Relaxed structures: TiRu2NbO8

In TiRu2NbO8, every Ru atom was replaced by Cr or Ta. Each began in the structure of TiRu2NbO8, and the atoms and the lattice relaxed within its symmetry.

TiCr2NbO8 (Cmmm), spin-polarized, unstable to distortion according to a learned potential, relaxed in PBEsol:
{"group": "Cmmm", "cell": {"a": 6.411, "b": 6.449, "c": 5.937}, "sites": [["Cr", "4l", 0, 0.5, 0.2448], ["Nb", "2d", 0, 0, 0.5], ["O", "4g", 0.1926, 0.5, 0], ["O", "4h", 0.1907, 0.5, 0.5], ["O", "8n", 0, 0.1992, 0.2477], ["Ti", "2a", 0, 0, 0]]}

TiCr2NbO8 (Cmmm), held on the lattice of TiRu2NbO8, spin-polarized, relaxed in r2SCAN:
{"group": "Cmmm", "cell": {"a": 6.584, "b": 6.598, "c": 6.022}, "sites": [["Cr", "4l", 0, 0.5, 0.2449], ["Nb", "2d", 0, 0, 0.5], ["O", "4i", 0, 0.3077, 0], ["O", "4j", 0, 0.3067, 0.5], ["O", "8o", 0.1957, 0, 0.2477], ["Ti", "2a", 0, 0, 0]]}

TiCr2NbO8 (Cmmm), held on the lattice of TiRu2NbO8, spin-polarized, relaxed in PBEsol:
{"group": "Cmmm", "cell": {"a": 6.562, "b": 6.589, "c": 5.96}, "sites": [["Cr", "4l", 0, 0.5, 0.2449], ["Nb", "2d", 0, 0, 0.5], ["O", "4i", 0, 0.309, 0], ["O", "4j", 0, 0.308, 0.5], ["O", "8o", 0.1973, 0, 0.2478], ["Ti", "2a", 0, 0, 0]]}
